Relaxed structures: Ba2Al2O5

Hydrostatic pressure was applied to Ba2Al2O5. The atoms and the lattice relaxed at each pressure.

Ba2Al2O5 (P4/mmm), unstable to distortion according to a learned potential, relaxed in PBEsol (GPAW):
{"group": "P4/mmm", "cell": {"a": 3.844, "c": 8.116}, "sites": [["Al", "2h", 0.5, 0.5, 0.2232], ["Ba", "1a", 0, 0, 0], ["Ba", "1b", 0, 0, 0.5], ["O", "1c", 0.5, 0.5, 0], ["O", "4i", 0, 0.5, 0.2652]]}

Ba2Al2O5 (P4/mmm), unstable to distortion according to a learned potential, relaxed in vdW-DF2 (VASP):
{"group": "P4/mmm", "cell": {"a": 3.931, "c": 8.311}, "sites": [["Al", "2h", 0.5, 0.5, 0.2207], ["Ba", "1a", 0, 0, 0], ["Ba", "1b", 0, 0, 0.5], ["O", "1c", 0.5, 0.5, 0], ["O", "4i", 0, 0.5, 0.2638]]}

Ba2Al2O5 (P4/mmm), unstable to distortion according to a learned potential, relaxed in WC (ABINIT):
{"group": "P4/mmm", "cell": {"a": 3.841, "c": 8.121}, "sites": [["Al", "2h", 0.5, 0.5, 0.2228], ["Ba", "1a", 0, 0, 0], ["Ba", "1b", 0, 0, 0.5], ["O", "1c", 0.5, 0.5, 0], ["O", "4i", 0, 0.5, 0.2648]]}

Ba2Al2O5 (P4/mmm), at 5 GPa, relaxed in HSE06 (VASP):
{"group": "P4/mmm", "cell": {"a": 3.788, "c": 8.028}, "sites": [["Al", "2h", 0.5, 0.5, 0.2229], ["Ba", "1a", 0, 0, 0], ["Ba", "1b", 0, 0, 0.5], ["O", "1c", 0.5, 0.5, 0], ["O", "4i", 0, 0.5, 0.2655]]}

Ba2Al2O5 (P4/mmm), at 5 GPa, relaxed in PBEsol (GPAW):
{"group": "P4/mmm", "cell": {"a": 3.804, "c": 8.013}, "sites": [["Al", "2h", 0.5, 0.5, 0.2247], ["Ba", "1a", 0, 0, 0], ["Ba", "1b", 0, 0, 0.5], ["O", "1c", 0.5, 0.5, 0], ["O", "4i", 0, 0.5, 0.266]]}

Ba2Al2O5 (P4/mmm), at 5 GPa, relaxed in r2SCAN (VASP):
{"group": "P4/mmm", "cell": {"a": 3.795, "c": 8.049}, "sites": [["Al", "2h", 0.5, 0.5, 0.2227], ["Ba", "1a", 0, 0, 0], ["Ba", "1b", 0, 0, 0.5], ["O", "1c", 0.5, 0.5, 0], ["O", "4i", 0, 0.5, 0.2647]]}

Ba2Al2O5 (P4/mmm), at 5 GPa, relaxed in vdW-DF2 (VASP):
{"group": "P4/mmm", "cell": {"a": 3.882, "c": 8.199}, "sites": [["Al", "2h", 0.5, 0.5, 0.2224], ["Ba", "1a", 0, 0, 0], ["Ba", "1b", 0, 0, 0.5], ["O", "1c", 0.5, 0.5, 0], ["O", "4i", 0, 0.5, 0.2649]]}

Ba2Al2O5 (P4/mmm), at 10 GPa, relaxed in HSE06 (VASP):
{"group": "P4/mmm", "cell": {"a": 3.754, "c": 7.942}, "sites": [["Al", "2h", 0.5, 0.5, 0.2241], ["Ba", "1a", 0, 0, 0], ["Ba", "1b", 0, 0, 0.5], ["O", "1c", 0.5, 0.5, 0], ["O", "4i", 0, 0.5, 0.2662]]}

Ba2Al2O5 (P4/mmm), at 10 GPa, relaxed in PBEsol (GPAW):
{"group": "P4/mmm", "cell": {"a": 3.77, "c": 7.922}, "sites": [["Al", "2h", 0.5, 0.5, 0.226], ["Ba", "1a", 0, 0, 0], ["Ba", "1b", 0, 0, 0.5], ["O", "1c", 0.5, 0.5, 0], ["O", "4i", 0, 0.5, 0.2666]]}

Ba2Al2O5 (P4/mmm), at 10 GPa, relaxed in r2SCAN (VASP):
{"group": "P4/mmm", "cell": {"a": 3.761, "c": 7.962}, "sites": [["Al", "2h", 0.5, 0.5, 0.224], ["Ba", "1a", 0, 0, 0], ["Ba", "1b", 0, 0, 0.5], ["O", "1c", 0.5, 0.5, 0], ["O", "4i", 0, 0.5, 0.2654]]}

Ba2Al2O5 (P4/mmm), at 10 GPa, relaxed in vdW-DF2 (VASP):
{"group": "P4/mmm", "cell": {"a": 3.841, "c": 8.102}, "sites": [["Al", "2h", 0.5, 0.5, 0.2238], ["Ba", "1a", 0, 0, 0], ["Ba", "1b", 0, 0, 0.5], ["O", "1c", 0.5, 0.5, 0], ["O", "4i", 0, 0.5, 0.2657]]}

Ba2Al2O5 (P4/mmm), at 20 GPa, relaxed in HSE06 (VASP):
{"group": "P4/mmm", "cell": {"a": 3.697, "c": 7.795}, "sites": [["Al", "2h", 0.5, 0.5, 0.2261], ["Ba", "1a", 0, 0, 0], ["Ba", "1b", 0, 0, 0.5], ["O", "1c", 0.5, 0.5, 0], ["O", "4i", 0, 0.5, 0.2672]]}

Ba2Al2O5 (P4/mmm), at 20 GPa, relaxed in PBEsol (GPAW):
{"group": "P4/mmm", "cell": {"a": 3.713, "c": 7.768}, "sites": [["Al", "2h", 0.5, 0.5, 0.2281], ["Ba", "1a", 0, 0, 0], ["Ba", "1b", 0, 0, 0.5], ["O", "1c", 0.5, 0.5, 0], ["O", "4i", 0, 0.5, 0.2676]]}

Ba2Al2O5 (P4/mmm), at 20 GPa, relaxed in r2SCAN (VASP):
{"group": "P4/mmm", "cell": {"a": 3.703, "c": 7.815}, "sites": [["Al", "2h", 0.5, 0.5, 0.226], ["Ba", "1a", 0, 0, 0], ["Ba", "1b", 0, 0, 0.5], ["O", "1c", 0.5, 0.5, 0], ["O", "4i", 0, 0.5, 0.2665]]}

Ba2Al2O5 (P4/mmm), at 20 GPa, relaxed in vdW-DF2 (VASP):
{"group": "P4/mmm", "cell": {"a": 3.774, "c": 7.94}, "sites": [["Al", "2h", 0.5, 0.5, 0.226], ["Ba", "1a", 0, 0, 0], ["Ba", "1b", 0, 0, 0.5], ["O", "1c", 0.5, 0.5, 0], ["O", "4i", 0, 0.5, 0.2668]]}

Ba2Al2O5 (P4/mmm), at 20 GPa, relaxed in WC (ABINIT):
{"group": "P4/mmm", "cell": {"a": 3.71, "c": 7.782}, "sites": [["Al", "2h", 0.5, 0.5, 0.2275], ["Ba", "1a", 0, 0, 0], ["Ba", "1b", 0, 0, 0.5], ["O", "1c", 0.5, 0.5, 0], ["O", "4i", 0, 0.5, 0.267]]}
